Computed properties of Ta2NbV3N6 (P-6)

This crystal was derived from TaVN2 (P-6; itself made from TaN by substitution) by replacing 33.3% of the Ta by Nb in an ordered pattern.

How was it computed?
VASP relaxed the cell in PBEsol, with PBE PAW potentials (N, V_sv, Nb_sv, Ta_pv), a 520 eV cutoff, Gaussian smearing of 0.1 eV. That geometry also served for LAK (VASP). A copy was also relaxed with the machine-learned potential PET-OMat-S.

Computing times, on virtual CPUs of a shared server
Method | k-points | One run
PBEsol (VASP) | 7×7×5 | 3.7 min on 1 CPU
LAK (VASP) | 7×7×5 | 3.2 min on 4 CPUs
PET-OMat-S | n/a | under 1 s on 1 CPU
One run is the wall time to compute the 12-atom cell from scratch, at fixed geometry with those k-points, plus any analysis of its bands, orbitals and charges, which differs between methods.

The density of states is a broadened average over interpolated bands, and can be 20% or more from the value at the Fermi level itself.

What does the calculation predict?
Property | PBEsol | PET-OMat-S | LAK
Formation energy (eV/atom) | −1.285 | −1.082 | n/a
Volume per atom (Å³) | 10.33 | 10.63 | n/a
Bulk modulus (GPa) | n/a | 297 | n/a
Density of states within 0.4 eV of E_F (states/eV per atom) | 0.24 | n/a | 0.18

It has no band gap in PBEsol, and the states at the Fermi level are mainly V d.

What is known of its stability?
At 0 K, PET-OMat-S finds no imaginary vibration in a supercell of 48 atoms.

Where are the atoms?
Hexagonal, P-6 (No. 174), with a = 5.042 Å, c = 5.628 Å
N 6l (0.3792, 0.0051, 0.247)
V 2g (0, 0, 0.257), 1e (2/3, 1/3, 0)
Nb 1c (1/3, 2/3, 0)
Ta 1d (1/3, 2/3, 1/2), 1f (2/3, 1/3, 1/2)